Crystal record: PbSiSe3 (R3m)

The starting structure is that of Sb2Te3 (R-3m), with Te replaced by Se and Sb replaced by equal parts of Pb and Si in one ordered arrangement.

VASP relaxed the cell in rev-vdW-DF2, with PBE PAW potentials (Si, Se, Pb_d), a 450 eV cutoff, Gaussian smearing of 0.1 eV.

Computing times, on virtual CPUs of a shared server
Method | k-points | One run
rev-vdW-DF2 (VASP) | 11×11×11 | 3.2 min on 1 CPU
r2SCAN (VASP) | 11×11×11 | 6.1 min on 1 CPU
One run is the wall time to compute the 5-atom cell from scratch, at fixed geometry with those k-points, plus any analysis of its bands, orbitals and charges, which differs between methods.

The density of states is a broadened average over interpolated bands, and can be 20% or more from the value at the Fermi level itself.

{"space_group": "R3m (No. 160, hexagonal axes)", "abc_angstrom": [3.663, 3.663, 32.626], "angles": [90, 90, 120], "sites": [["Si", "3a", 0, 0, 0.401], ["Se", "3a", 0, 0, 0.7772], ["Se", "3a", 0, 0, 0.2048], ["Se", "3a", 0, 0, 0.0238], ["Pb", "3a", 0, 0, 0.5931]]}

Property | rev-vdW-DF2
Formation energy (eV/atom) | −0.253
Volume per atom (Å³) | 25.28
Density of states at E_F (states/eV per atom) | 0.24
Highest phonon at Γ (cm⁻¹) | 412

It has no band gap in rev-vdW-DF2, and the states at the Fermi level are mainly Se p.

At 0 K, rev-vdW-DF2 finds no imaginary vibration at the zone centre.